Computed properties of HgGa2S4 (Ama2)

HgGa2S4 was modelled from MnGa2S4 (I-4) by replacing Mn by Hg, then rearranging the Hg and Ga atoms into a pattern of space group Ama2.

How was it computed?
We optimised the atoms and lattice with plane-wave PBEsol in VASP, keeping the symmetry. We then ran the hybrid HSE06 (VASP) on the result. For comparison we relaxed it with the machine-learned potential SevenNet-l3i5.

Computing times, on virtual CPUs of a shared server
Method | k-points | One run
PBEsol (VASP) | 4×4×3 | not given
rSCAN (GPAW) | 4×4×3 | 14 min on 8 CPUs
HSE06 (VASP) | 2×2×2 | not given
SevenNet-l3i5 | n/a | under 1 s on 1 CPU
One run is the wall time to compute the 14-atom cell from scratch, at fixed geometry with those k-points, plus any analysis of its bands, orbitals and charges, which differs between methods.

Spin-orbit coupling is left out of the properties listed below, though the crystal holds Hg. The formation energy's elemental references include the S8 molecule.

Where are the atoms?
data_HgGa2S4
_symmetry_space_group_name_H-M 'Ama2'
_symmetry_Int_Tables_number 40
_cell_length_a 7.693
_cell_length_b 7.718
_cell_length_c 10.542
_cell_angle_alpha 90
_cell_angle_beta 90
_cell_angle_gamma 90
loop_
_atom_site_label
_atom_site_fract_x
_atom_site_fract_y
_atom_site_fract_z
S1 0.0034 0.2395 0.6558
S2 0.25 0.0151 0.3971
S3 0.25 0.029 0.8633
Hg1 0 0 0.0105
Ga1 0 0 0.5293
Ga2 0.25 0.271 0.27

What does the calculation predict?
Property | Method and value
Band gap (eV) | PBEsol gives 0.64, HSE06 gives 1.71
Formation energy (eV/atom) | PBEsol gives −0.527, SevenNet-l3i5 gives −0.499
Volume per atom (Å³) | PBEsol gives 22.35, SevenNet-l3i5 gives 23.82
Bulk modulus (GPa) | SevenNet-l3i5 gives 36

In PBEsol the gap is direct in this ordered cell; the valence edge is mainly S p; the conduction edge is mainly Ga s and S s. Local-orbital PBEsol in the program SIESTA disagrees on the formation energy, giving −0.708 eV/atom.

What is known of its stability?
At 0 K, SevenNet-l3i5 finds no imaginary vibration in a supercell of 56 atoms. In PBEsol another ordering, of space group C2, lies 49 meV/atom lower.